Relaxed structures: YSi2

Superlattices of YSi2 and YGe2 were built with (110) interfaces. Each has n planes of Si and then n of Ge, and n was varied. Each stands free: its atoms and lattice relaxed, so the two kinds of layer share one in-plane lattice. The two pure crystals are given unstrained, in the same structure.

YSi2 (I41/amd), relaxed in HSE12s:
{"group": "I4_1/amd", "origin": 2, "cell": {"a": 3.924, "c": 14.84}, "sites": [["Si", "8e", 0, 0.25, 0.7935], ["Y", "4b", 0, 0.25, 0.375]]}

YSiGe (I-4m2), 1 + 1 superlattice, relaxed in PBEsol:
{"group": "I-4m2", "cell": {"a": 3.897, "c": 15.75}, "sites": [["Ge", "4e", 0, 0, 0.4165], ["Si", "4f", 0, 0.5, 0.1745], ["Y", "2a", 0, 0, 0], ["Y", "2d", 0, 0.5, 0.75]]}

YSiGe (I-4m2), 1 + 1 superlattice, relaxed in r2SCAN+SOC:
{"group": "I-4m2", "cell": {"a": 3.941, "c": 15.792}, "sites": [["Ge", "4e", 0, 0, 0.0848], ["Si", "4f", 0, 0.5, 0.6746], ["Y", "2b", 0, 0, 0.5], ["Y", "2c", 0, 0.5, 0.25]]}

YSiGe (I-4m2), 1 + 1 superlattice, relaxed in HSE06:
{"group": "I-4m2", "cell": {"a": 3.927, "c": 15.868}, "sites": [["Ge", "4e", 0, 0, 0.0845], ["Si", "4f", 0, 0.5, 0.6746], ["Y", "2b", 0, 0, 0.5], ["Y", "2c", 0, 0.5, 0.25]]}

YSiGe (I-4m2), 1 + 1 superlattice, relaxed in HSE12s:
{"group": "I-4m2", "cell": {"a": 3.929, "c": 15.835}, "sites": [["Ge", "4e", 0, 0, 0.0846], ["Si", "4f", 0, 0.5, 0.6745], ["Y", "2b", 0, 0, 0.5], ["Y", "2c", 0, 0.5, 0.25]]}

YSiGe (P2/c), 2 + 2 superlattice, relaxed in PBEsol:
{"group": "P2/c", "cell": {"a": 5.527, "b": 5.525, "c": 8.29, "beta": 109.24}, "sites": [["Ge", "4g", 0.0911, 0.1317, 0.4149], ["Si", "4g", 0.4297, 0.3833, 0.5967], ["Y", "2e", 0, 0.3732, 0.75], ["Y", "2f", 0.5, 0.1207, 0.25]]}

YSiGe (P2/c), 2 + 2 superlattice, relaxed in HSE06:
{"group": "P2/c", "cell": {"a": 5.571, "b": 5.568, "c": 8.341, "beta": 109.14}, "sites": [["Ge", "4g", 0.0925, 0.1318, 0.4162], ["Si", "4g", 0.4298, 0.3835, 0.5965], ["Y", "2e", 0, 0.3733, 0.75], ["Y", "2f", 0.5, 0.1205, 0.25]]}

YSiGe (P2/c), 2 + 2 superlattice, relaxed in HSE12s:
{"group": "P2/c", "cell": {"a": 5.575, "b": 5.571, "c": 8.325, "beta": 109.19}, "sites": [["Ge", "4g", 0.0925, 0.1318, 0.4163], ["Si", "4g", 0.4297, 0.3835, 0.5963], ["Y", "2e", 0, 0.3733, 0.75], ["Y", "2f", 0.5, 0.1207, 0.25]]}

YGe2 (I41/amd), relaxed in r2SCAN:
{"group": "I4_1/amd", "origin": 2, "cell": {"a": 3.968, "c": 16.485}, "sites": [["Ge", "8e", 0, 0.25, 0.7966], ["Y", "4b", 0, 0.25, 0.375]]}

YGe2 (I41/amd), relaxed in PBEsol:
{"group": "I4_1/amd", "origin": 2, "cell": {"a": 3.926, "c": 16.411}, "sites": [["Ge", "8e", 0, 0.25, 0.7969], ["Y", "4b", 0, 0.25, 0.375]]}

YGe2 (I41/amd), relaxed in r2SCAN+SOC:
{"group": "I4_1/amd", "origin": 2, "cell": {"a": 3.968, "c": 16.49}, "sites": [["Ge", "8e", 0, 0.25, 0.7966], ["Y", "4b", 0, 0.25, 0.375]]}

YGe2 (I41/amd), relaxed in HSE06:
{"group": "I4_1/amd", "origin": 2, "cell": {"a": 3.964, "c": 16.511}, "sites": [["Ge", "8e", 0, 0.25, 0.7966], ["Y", "4b", 0, 0.25, 0.375]]}

YGe2 (I41/amd), relaxed in HSE12s:
{"group": "I4_1/amd", "origin": 2, "cell": {"a": 3.966, "c": 16.486}, "sites": [["Ge", "8e", 0, 0.25, 0.7965], ["Y", "4b", 0, 0.25, 0.375]]}
